Relaxed structures: CaMgF4

In CaMgF4, every F atom was replaced by H or Cl. Each began in the structure of CaMgF4, and the atoms and the lattice relaxed within its symmetry.

CaMgF4 (P4/mmm), relaxed in LDA (Quantum ESPRESSO):
{"group": "P4/mmm", "cell": {"a": 3.592, "c": 5.158}, "sites": [["Ca", "1a", 0, 0, 0], ["F", "4i", 0, 0.5, 0.2671], ["Mg", "1d", 0.5, 0.5, 0.5]]}

CaMgF4 (P4/mmm), relaxed in PBE (SIESTA):
{"group": "P4/mmm", "cell": {"a": 3.722, "c": 5.328}, "sites": [["Ca", "1a", 0, 0, 0], ["F", "4i", 0, 0.5, 0.2659], ["Mg", "1d", 0.5, 0.5, 0.5]]}

CaMgH4 (P4/mmm), unstable to distortion according to a learned potential, relaxed in r2SCAN (VASP):
{"group": "P4/mmm", "cell": {"a": 3.565, "c": 5.108}, "sites": [["Ca", "1a", 0, 0, 0], ["H", "4i", 0, 0.5, 0.2696], ["Mg", "1d", 0.5, 0.5, 0.5]]}

CaMgH4 (P4/mmm), unstable to distortion according to a learned potential, relaxed in PBE (SIESTA):
{"group": "P4/mmm", "cell": {"a": 3.59, "c": 5.12}, "sites": [["Ca", "1a", 0, 0, 0], ["H", "4i", 0, 0.5, 0.2673], ["Mg", "1d", 0.5, 0.5, 0.5]]}

CaMgCl4 (P4/mmm), unstable to distortion according to a learned potential, relaxed in LDA (Quantum ESPRESSO):
{"group": "P4/mmm", "cell": {"a": 4.494, "c": 6.395}, "sites": [["Ca", "1a", 0, 0, 0], ["Cl", "4i", 0, 0.5, 0.2595], ["Mg", "1d", 0.5, 0.5, 0.5]]}

CaMgCl4 (P4/mmm), unstable to distortion according to a learned potential, relaxed in PBE (SIESTA):
{"group": "P4/mmm", "cell": {"a": 4.647, "c": 6.614}, "sites": [["Ca", "1a", 0, 0, 0], ["Cl", "4i", 0, 0.5, 0.2595], ["Mg", "1d", 0.5, 0.5, 0.5]]}
